Relaxed structures from a DFT study of Zr on Mg's site in MgO (Fm-3m)

They can include metastable forms, forms that only their symmetry keeps from distorting, and reference structures, such as a clean host or a free molecule. Many lattices were held, and may come from another functional.

A supercell with the defect (31 Mg, 32 O and 1 Zr atoms, charge +2), relaxed in r2SCAN:
64
Lattice="0 8.3859 0 -8.3859 0 0 0 0 8.3859" pbc="T T T"
O -6.301 0 0
Mg -4.194 0 0
O -2.086 0 0
Zr -0.001 0 0
O -4.194 2.087 0
O 0 2.085 0
Mg -6.229 2.158 0
Mg -2.159 2.158 0
O -6.299 4.193 0
Mg -4.193 4.193 0
O -2.088 4.193 0
Mg 0 4.193 0
Mg -6.229 6.228 0
Mg -2.158 6.228 0
O -4.193 6.299 0
O 0 6.301 0
O -4.194 0 2.087
O 0 0 2.085
O -6.302 2.084 2.084
Mg -4.193 2.108 2.108
O -2.084 2.084 2.084
Mg -6.278 4.193 2.108
O -4.193 4.193 2.091
Mg -2.108 4.193 2.108
O 0 4.193 2.087
O -6.302 6.302 2.084
Mg -4.193 6.278 2.108
O -2.084 6.302 2.084
Mg -6.229 0 2.158
Mg -2.159 0 2.158
Mg 0 2.158 2.158
Mg 0 6.228 2.158
O -6.299 0 4.193
Mg -4.193 0 4.193
O -2.088 0 4.193
Mg 0 0 4.193
Mg -6.278 2.108 4.193
O -4.193 2.091 4.193
Mg -2.108 2.108 4.193
O 0 2.087 4.193
O -6.295 4.193 4.193
Mg -4.193 4.193 4.193
O -2.091 4.193 4.193
Mg 0 4.193 4.193
Mg -6.278 6.278 4.193
O -4.193 6.296 4.193
Mg -2.108 6.278 4.193
O 0 6.299 4.193
Mg -6.229 0 6.228
Mg -2.159 0 6.228
Mg 0 2.158 6.228
Mg 0 6.228 6.228
O -4.194 0 6.299
O 0 0 6.301
O -6.302 2.084 6.302
Mg -4.193 2.108 6.278
O -2.084 2.084 6.302
Mg -6.278 4.193 6.278
O -4.193 4.193 6.295
Mg -2.108 4.193 6.278
O 0 4.193 6.299
O -6.302 6.302 6.302
Mg -4.193 6.278 6.278
O -2.084 6.302 6.302

A supercell with the defect (107 Mg, 108 O and 1 Zr atoms, charge +2), relaxed in r2SCAN:
216
Lattice="0 12.5789 0 -12.5789 0 0 0 0 12.5789" pbc="T T T"
O -10.494 0 0
Mg -8.342 0 0
O -6.29 0 0
Mg -4.237 0 0
O -2.086 0 0
Zr 0 0 0
O -8.384 2.091 0
Mg -6.289 2.105 0
O -4.195 2.091 0
O 0 2.085 0
Mg -10.412 2.167 0
Mg -2.167 2.167 0
O -10.488 4.195 0
Mg -8.369 4.21 0
O -6.289 4.193 0
Mg -4.21 4.21 0
O -2.091 4.195 0
Mg 0 4.237 0
Mg -10.473 6.289 0
O -8.386 6.29 0
Mg -6.289 6.29 0
O -4.193 6.289 0
Mg -2.105 6.289 0
O 0 6.289 0
Mg 0 8.342 0
O -10.488 8.384 0
Mg -8.369 8.369 0
O -6.29 8.386 0
Mg -4.21 8.369 0
O -2.091 8.384 0
Mg -10.412 10.412 0
Mg -2.167 10.412 0
O -8.384 10.488 0
Mg -6.29 10.474 0
O -4.195 10.488 0
O 0 10.493 0
O -8.384 0 2.091
Mg -6.29 0 2.105
O -4.195 0 2.091
O 0 0 2.085
O -10.496 2.083 2.083
Mg -8.37 2.107 2.107
O -6.29 2.096 2.095
Mg -4.209 2.107 2.107
O -2.083 2.083 2.083
Mg -10.472 4.209 2.107
O -8.389 4.19 2.094
Mg -6.289 4.198 2.102
O -4.19 4.19 2.094
Mg -2.107 4.209 2.107
O 0 4.195 2.091
O -10.484 6.29 2.095
Mg -8.381 6.29 2.102
O -6.289 6.29 2.096
Mg -4.198 6.29 2.102
O -2.095 6.289 2.095
Mg 0 6.29 2.106
Mg -10.472 8.37 2.107
O -8.389 8.389 2.093
Mg -6.29 8.381 2.101
O -4.19 8.389 2.094
Mg -2.107 8.37 2.107
O 0 8.384 2.091
O -10.497 10.496 2.082
Mg -8.37 10.473 2.106
O -6.29 10.484 2.095
Mg -4.209 10.472 2.107
O -2.083 10.496 2.083
Mg -10.412 0 2.167
Mg -2.167 0 2.167
Mg 0 2.167 2.167
Mg 0 10.412 2.167
O -10.488 0 4.195
Mg -8.37 0 4.209
O -6.29 0 4.193
Mg -4.21 0 4.21
O -2.091 0 4.195
Mg 0 0 4.237
Mg -10.472 2.107 4.209
O -8.389 2.094 4.19
Mg -6.289 2.102 4.198
O -4.19 2.094 4.19
Mg -2.107 2.107 4.209
O 0 2.091 4.195
O -10.485 4.19 4.19
Mg -8.381 4.198 4.198
O -6.289 4.192 4.192
Mg -4.197 4.198 4.198
O -2.094 4.19 4.19
Mg 0 4.21 4.21
Mg -10.477 6.29 4.198
O -8.387 6.29 4.192
Mg -6.289 6.29 4.196
O -4.192 6.29 4.192
Mg -2.102 6.29 4.198
O 0 6.29 4.193
O -10.485 8.389 4.19
Mg -8.382 8.382 4.197
O -6.29 8.387 4.192
Mg -4.198 8.382 4.197
O -2.094 8.389 4.19
Mg 0 8.369 4.21
Mg -10.472 10.472 4.209
O -8.389 10.486 4.19
Mg -6.29 10.478 4.198
O -4.19 10.485 4.19
Mg -2.107 10.472 4.209
O 0 10.488 4.195
Mg -10.473 0 6.289
O -8.386 0 6.289
Mg -6.29 0 6.289
O -4.193 0 6.289
Mg -2.106 0 6.289
O 0 0 6.289
O -10.484 2.095 6.29
Mg -8.381 2.102 6.29
O -6.29 2.096 6.29
Mg -4.198 2.102 6.29
O -2.095 2.095 6.29
Mg 0 2.106 6.29
Mg -10.477 4.198 6.29
O -8.387 4.192 6.29
Mg -6.289 4.196 6.29
O -4.192 4.192 6.29
Mg -2.102 4.198 6.29
O 0 4.193 6.29
O -10.483 6.29 6.289
Mg -8.383 6.29 6.289
O -6.289 6.29 6.289
Mg -4.196 6.29 6.289
O -2.096 6.289 6.289
Mg 0 6.289 6.289
Mg -10.477 8.381 6.289
O -8.387 8.387 6.289
Mg -6.29 8.383 6.289
O -4.192 8.387 6.289
Mg -2.102 8.381 6.289
O 0 8.386 6.289
O -10.484 10.484 6.289
Mg -8.381 10.477 6.289
O -6.29 10.483 6.289
Mg -4.198 10.477 6.289
O -2.095 10.484 6.289
Mg 0 10.473 6.289
Mg 0 0 8.342
O -10.488 0 8.384
Mg -8.369 0 8.369
O -6.29 0 8.386
Mg -4.21 0 8.369
O -2.091 0 8.384
Mg -10.472 2.107 8.37
O -8.389 2.094 8.389
Mg -6.289 2.102 8.381
O -4.19 2.094 8.389
Mg -2.107 2.107 8.37
O 0 2.091 8.384
O -10.485 4.19 8.389
Mg -8.381 4.197 8.382
O -6.289 4.192 8.387
Mg -4.197 4.197 8.381
O -2.094 4.19 8.389
Mg 0 4.21 8.369
Mg -10.477 6.289 8.381
O -8.387 6.289 8.387
Mg -6.289 6.289 8.383
O -4.192 6.289 8.387
Mg -2.102 6.289 8.381
O 0 6.289 8.386
O -10.485 8.389 8.389
Mg -8.382 8.381 8.381
O -6.29 8.387 8.387
Mg -4.198 8.381 8.381
O -2.094 8.389 8.389
Mg 0 8.369 8.369
Mg -10.472 10.472 8.37
O -8.389 10.485 8.389
Mg -6.29 10.477 8.381
O -4.19 10.485 8.389
Mg -2.107 10.472 8.369
O 0 10.488 8.384
Mg -10.412 0 10.412
Mg -2.167 0 10.412
Mg 0 2.167 10.412
Mg 0 10.412 10.412
O -8.384 0 10.488
Mg -6.29 0 10.473
O -4.195 0 10.488
O 0 0 10.493
O -10.496 2.083 10.496
Mg -8.37 2.107 10.472
O -6.29 2.095 10.484
Mg -4.209 2.107 10.472
O -2.083 2.082 10.496
Mg -10.472 4.209 10.472
O -8.389 4.19 10.485
Mg -6.289 4.198 10.477
O -4.19 4.19 10.485
Mg -2.107 4.209 10.472
O 0 4.195 10.488
O -10.484 6.289 10.484
Mg -8.381 6.289 10.477
O -6.289 6.289 10.483
Mg -4.198 6.289 10.477
O -2.095 6.289 10.483
Mg 0 6.289 10.473
Mg -10.472 8.37 10.472
O -8.389 8.389 10.485
Mg -6.29 8.381 10.477
O -4.19 8.389 10.485
Mg -2.107 8.37 10.472
O 0 8.384 10.488
O -10.497 10.496 10.496
Mg -8.37 10.472 10.472
O -6.29 10.484 10.483
Mg -4.209 10.472 10.472
O -2.083 10.496 10.496

A supercell with the defect (31 Mg, 32 O and 1 Zr atoms, charge +2), relaxed in HSE06 with r2SCAN's correction to the forces for the k-mesh:
64
Lattice="0 8.3936 0 -8.3936 0 0 0 0 8.3936" pbc="T T T"
O -6.315 0 0
Mg -4.197 0 0
O -2.08 0 0
Zr 0 0 0
O -4.197 2.089 0
O 0 2.079 0
Mg -6.234 2.16 0
Mg -2.16 2.16 0
O -6.306 4.197 0
Mg -4.197 4.197 0
O -2.089 4.197 0
Mg 0 4.197 0
Mg -6.234 6.234 0
Mg -2.16 6.234 0
O -4.197 6.305 0
O 0 6.315 0
O -4.197 0 2.088
O 0 0 2.079
O -6.308 2.086 2.086
Mg -4.197 2.11 2.11
O -2.087 2.086 2.086
Mg -6.284 4.197 2.11
O -4.197 4.197 2.092
Mg -2.11 4.197 2.11
O 0 4.197 2.089
O -6.308 6.308 2.086
Mg -4.197 6.284 2.11
O -2.086 6.308 2.086
Mg -6.234 0 2.16
Mg -2.16 0 2.16
Mg 0 2.16 2.16
Mg 0 6.234 2.16
O -6.306 0 4.197
Mg -4.197 0 4.197
O -2.089 0 4.197
Mg 0 0 4.197
Mg -6.284 2.11 4.197
O -4.197 2.093 4.197
Mg -2.11 2.11 4.197
O 0 2.089 4.197
O -6.302 4.197 4.197
Mg -4.197 4.197 4.197
O -2.093 4.197 4.197
Mg 0 4.197 4.197
Mg -6.284 6.284 4.197
O -4.197 6.302 4.197
Mg -2.11 6.284 4.197
O 0 6.305 4.197
Mg -6.234 0 6.234
Mg -2.16 0 6.234
Mg 0 2.16 6.234
Mg 0 6.234 6.234
O -4.197 0 6.305
O 0 0 6.315
O -6.308 2.086 6.307
Mg -4.197 2.11 6.284
O -2.087 2.086 6.307
Mg -6.284 4.197 6.284
O -4.197 4.197 6.301
Mg -2.11 4.197 6.284
O 0 4.197 6.305
O -6.308 6.308 6.307
Mg -4.197 6.284 6.284
O -2.087 6.308 6.307

A supercell with the defect (31 Mg, 32 O and 1 Zr atoms, charge +2), relaxed in PBEsol with r2SCAN's correction to the forces for the k-mesh:
64
Lattice="0 8.4158 0 -8.4158 0 0 0 0 8.4158" pbc="T T T"
O -6.331 0 0
Mg -4.208 0 0
O -2.086 0 0
Zr 0 0 0
O -4.208 2.093 0
O -0.001 2.085 0
Mg -6.253 2.163 0
Mg -2.164 2.163 0
O -6.323 4.208 0
Mg -4.208 4.208 0
O -2.094 4.208 0
Mg 0 4.208 0
Mg -6.253 6.253 0
O -4.208 6.323 0
Mg -2.164 6.253 0
O 0 6.331 0
O -4.208 0 2.093
O 0 0 2.085
O -6.325 2.091 2.091
Mg -4.208 2.115 2.115
O -2.091 2.091 2.091
Mg -6.301 4.208 2.115
O -4.208 4.208 2.098
Mg -2.115 4.208 2.115
O 0 4.208 2.093
O -6.325 6.325 2.091
Mg -4.208 6.301 2.115
O -2.091 6.325 2.091
Mg -6.253 0 2.163
Mg -2.164 0 2.163
Mg 0 2.163 2.163
Mg 0 6.253 2.163
O -6.323 0 4.208
Mg -4.208 0 4.208
O -2.094 0 4.208
Mg 0 0 4.208
Mg -6.301 2.115 4.208
O -4.208 2.098 4.208
Mg -2.115 2.115 4.208
O 0 2.093 4.208
O -6.318 4.208 4.208
Mg -4.208 4.208 4.208
O -2.098 4.208 4.208
Mg 0 4.208 4.208
Mg -6.301 6.301 4.208
O -4.208 6.318 4.208
Mg -2.115 6.301 4.208
O 0 6.323 4.208
Mg -6.253 0 6.253
O -4.208 0 6.323
Mg -2.164 0 6.253
O -0.001 0 6.331
O -6.325 2.091 6.325
Mg -4.208 2.115 6.301
O -2.091 2.091 6.325
Mg 0 2.163 6.253
Mg -6.301 4.208 6.301
O -4.208 4.208 6.318
Mg -2.115 4.208 6.301
O 0 4.208 6.323
O -6.325 6.325 6.325
Mg -4.208 6.301 6.301
O -2.091 6.325 6.325
Mg 0 6.253 6.253
